Relaxed structures: YScAl2N4

In YScAl2N4, every Sc atom was replaced by Ga or In. Each began in the structure of YScAl2N4, and the atoms and the lattice relaxed within its symmetry.

YInAl2N4 (Pmm2), unstable to distortion according to a learned potential, relaxed in PBEsol (VASP):
{"group": "Pmm2", "cell": {"a": 3.075, "b": 4.556, "c": 6.258}, "sites": [["Al", "1a", 0, 0, 0.0112], ["Al", "1d", 0.5, 0.5, 0.2376], ["In", "1d", 0.5, 0.5, 0.7592], ["N", "1b", 0, 0.5, 0.0253], ["N", "1b", 0, 0.5, 0.4643], ["N", "1c", 0.5, 0, 0.2222], ["N", "1c", 0.5, 0, 0.786], ["Y", "1a", 0, 0, 0.4941]]}

YGaAl2N4 (Pmm2), held on the lattice of YScAl2N4, relaxed in PBEsol (VASP):
{"group": "Pmm2", "cell": {"a": 3.058, "b": 4.542, "c": 6.141}, "sites": [["Al", "1a", 0, 0, 0.0066], ["Al", "1d", 0.5, 0.5, 0.2433], ["Ga", "1d", 0.5, 0.5, 0.7715], ["N", "1b", 0, 0.5, 0.0004], ["N", "1b", 0, 0.5, 0.4694], ["N", "1c", 0.5, 0, 0.2203], ["N", "1c", 0.5, 0, 0.7853], ["Y", "1a", 0, 0, 0.5033]]}
